Relaxed structures: Sr2HfTiO6

Biaxial strain was applied to Sr2HfTiO6 in the (110) plane. Positive strain is tensile. The atoms and the rest of the lattice relaxed, so that the only stress is the imposed one.

Sr2HfTiO6 (I4/m), +1% biaxial strain in the (110) plane, relaxed in PBEsol (Quantum ESPRESSO):
{"group": "C2/m", "cell": {"a": 7.875, "b": 8.13, "c": 5.609, "beta": 134.51}, "sites": [["Hf", "2a", 0, 0, 0], ["O", "4g", 0, 0.2558, 0], ["O", "4i", 0.1978, 0.5, 0.9101], ["O", "4i", 0.2126, 0, 0.5129], ["Sr", "4h", 0, 0.2508, 0.5], ["Ti", "2b", 0, 0.5, 0]]}

Sr2HfTiO6 (I4/m), +2% biaxial strain in the (110) plane, relaxed in PBEsol (Quantum ESPRESSO):
{"group": "C2/m", "cell": {"a": 7.834, "b": 8.211, "c": 5.619, "beta": 134.03}, "sites": [["Hf", "2a", 0, 0, 0], ["O", "4g", 0, 0.2554, 0], ["O", "4i", 0.197, 0.5, 0.9093], ["O", "4i", 0.2128, 0, 0.5123], ["Sr", "4h", 0, 0.2515, 0.5], ["Ti", "2b", 0, 0.5, 0]]}

Sr2HfTiO6 (I4/m), +3% biaxial strain in the (110) plane, relaxed in PBEsol (Quantum ESPRESSO):
{"group": "C2/m", "cell": {"a": 7.797, "b": 8.291, "c": 5.631, "beta": 133.57}, "sites": [["Hf", "2a", 0, 0, 0], ["O", "4g", 0, 0.2548, 0], ["O", "4i", 0.1963, 0.5, 0.9087], ["O", "4i", 0.2129, 0, 0.5116], ["Sr", "4h", 0, 0.2521, 0.5], ["Ti", "2b", 0, 0.5, 0]]}

Sr2HfTiO6 (I4/m), +3% biaxial strain in the (110) plane, other dimensions held, relaxed in PBEsol (Quantum ESPRESSO):
{"group": "C2/m", "cell": {"a": 7.921, "b": 8.291, "c": 5.686, "beta": 134.15}, "sites": [["Hf", "2a", 0, 0, 0], ["O", "4g", 0, 0.255, 0], ["O", "4i", 0.2041, 0.5, 0.4882], ["O", "4i", 0.2165, 0, 0.9174], ["Sr", "4h", 0, 0.2489, 0.5], ["Ti", "2b", 0, 0.5, 0]]}
